Relaxed structures: WMo7N8

Biaxial strain was applied to WMo7N8 in the (0001) plane. Positive strain is tensile. The atoms and the rest of the lattice relaxed, so that the only stress is the imposed one.

WMo7N8 (P3m1), unstable to distortion according to a learned potential, relaxed in revTPSS (VASP):
{"group": "P3m1", "cell": {"a": 5.715, "c": 5.683}, "sites": [["Mo", "1a", 0, 0, 0.4864], ["Mo", "3d", 0.0204, 0.5102, 0.9921], ["Mo", "3d", 0.5105, 0.021, 0.4923], ["N", "1b", "1/3", "2/3", 0.7223], ["N", "1c", "2/3", "1/3", 0.2233], ["N", "3d", 0.1653, 0.3305, 0.2458], ["N", "3d", 0.3308, 0.1654, 0.7481], ["W", "1a", 0, 0, 0.9872]]}

WMo7N8 (P3m1), -1.5% biaxial strain in the (0001) plane, relaxed in PBE (Quantum ESPRESSO):
{"group": "P3m1", "cell": {"a": 5.658, "c": 5.719}, "sites": [["Mo", "1a", 0, 0, 0.4851], ["Mo", "3d", 0.0181, 0.5091, 0.9925], ["Mo", "3d", 0.5096, 0.0193, 0.4925], ["N", "1b", "1/3", "2/3", 0.7222], ["N", "1c", "2/3", "1/3", 0.2234], ["N", "3d", 0.1658, 0.3315, 0.2465], ["N", "3d", 0.3317, 0.1658, 0.7477], ["W", "1a", 0, 0, 0.9857]]}

WMo7N8 (P3m1), -3% biaxial strain in the (0001) plane, relaxed in PBE (Quantum ESPRESSO):
{"group": "P3m1", "cell": {"a": 5.572, "c": 5.777}, "sites": [["Mo", "1a", 0, 0, 0.4861], ["Mo", "3d", 0.0128, 0.5064, 0.9924], ["Mo", "3d", 0.5071, 0.0143, 0.4924], ["N", "1b", "1/3", "2/3", 0.7255], ["N", "1c", "2/3", "1/3", 0.2266], ["N", "3d", 0.1661, 0.3322, 0.2454], ["N", "3d", 0.3322, 0.1661, 0.7462], ["W", "1a", 0, 0, 0.9866]]}

WMo7N8 (P3m1), -4.5% biaxial strain in the (0001) plane, relaxed in PBE (Quantum ESPRESSO):
{"group": "P3m1", "cell": {"a": 5.486, "c": 5.848}, "sites": [["Mo", "1a", 0, 0, 0.491], ["Mo", "3d", 0.0004, 0.5002, 0.4909], ["Mo", "3d", 0.5002, 0.0003, 0.9909], ["N", "1b", "1/3", "2/3", 0.741], ["N", "1c", "2/3", "1/3", 0.2415], ["N", "3d", 0.166, 0.3321, 0.2404], ["N", "3d", 0.3321, 0.166, 0.741], ["W", "1a", 0, 0, 0.9909]]}

WMo7N8 (P3m1), -4.5% biaxial strain in the (0001) plane, relaxed in revTPSS (VASP):
{"group": "P3m1", "cell": {"a": 5.458, "c": 5.872}, "sites": [["Mo", "1a", 0, 0, 0.4909], ["Mo", "3d", 0.0003, 0.5001, 0.4909], ["Mo", "3d", 0.5001, 0.0003, 0.9909], ["N", "1b", "1/3", "2/3", 0.7409], ["N", "1c", "2/3", "1/3", 0.2414], ["N", "3d", 0.1658, 0.3316, 0.2401], ["N", "3d", 0.3316, 0.1658, 0.7415], ["W", "1a", 0, 0, 0.9909]]}

WMo7N8 (P3m1), -4.5% biaxial strain in the (0001) plane, other dimensions held, relaxed in PBE (Quantum ESPRESSO):
{"group": "P-3m1", "cell": {"a": 5.486, "c": 5.667}, "sites": [["Mo", "1a", 0, 0, 0], ["Mo", "3e", 0, 0.5, 0], ["Mo", "3f", 0, 0.5, 0.5], ["N", "2d", "1/3", "2/3", 0.2497], ["N", "6i", 0.1661, 0.3322, 0.7498], ["W", "1b", 0, 0, 0.5]]}
